Monoclinic AgAu3Pb from first principles

AgAu3Pb was derived from AgAu3Sn (C2/c) by replacing Sn by Pb.

We optimised the atoms and lattice with plane-wave PBEsol in our DFT code, keeping the symmetry. For comparison we relaxed it with the hybrid HSE06 (our DFT code) and r2SCAN (our DFT code).

Computing times, on virtual CPUs of a shared AMD EPYC server
Method | k-points | One run
PBEsol (our DFT code) | 7×7×6 | 90 s on 1 CPU
r2SCAN (our DFT code) | 7×7×6 | 62 s on 2 CPUs
HSE06 (our DFT code) | 7×7×6 | 71 s on 12 CPUs
One run is the wall time to compute the 10-atom cell from scratch, at fixed geometry with those k-points, plus any analysis of its bands, orbitals and charges, which differs between methods.

A machine-learned potential finds that this structure, once disturbed, distorts and gains at least 23 meV per atom. PBEsol: This metal's shear constants change too much with the k-mesh or smearing to give. HSE06 tends to make a metal's bands too wide and its moments too large, so a GGA is often nearer to measurement. The density of states is a broadened average over interpolated bands, and can be 20% or more from the value at the Fermi level itself.

Formation energy (eV/atom): PBEsol gives 0.021, HSE06 gives 0.004, r2SCAN gives 0.006
Volume per atom (Å³): PBEsol gives 18.92, HSE06 gives 19.73, r2SCAN gives 19.81
Bulk modulus (GPa): PBEsol gives 110, r2SCAN gives 91
Density of states at E_F (states/eV per atom): PBEsol gives 0.32, HSE06 gives 0.24, r2SCAN gives 0.25

It has no band gap in PBEsol. It has none in HSE06 either. With 9×9×8 k-points in place of 7×7×6, PBEsol gives a density of states at E_F of 0.28 states/eV per atom. BEEF-vdW in the program VASP disagrees on the volume per atom, giving 21.22 Å³. The machine-learned potential PET-OMat-S has no result, as it relaxes the parent to another structure.

At 0 K, PBEsol finds no imaginary vibration at the zone centre. In PBEsol it is unstable against its elements.

{"space_group": "C2/c (No. 15)", "abc_angstrom": [5.099, 15.195, 5.101], "angles": [90, 106.75, 90], "sites": [["Ag", "4e", 0, 0.1429, 0.75], ["Pb", "4e", 0, 0.6501, 0.25], ["Au", "4e", 0, 0.4495, 0.25], ["Au", "4e", 0, 0.2483, 0.25], ["Au", "4e", 0, 0.0446, 0.25]]}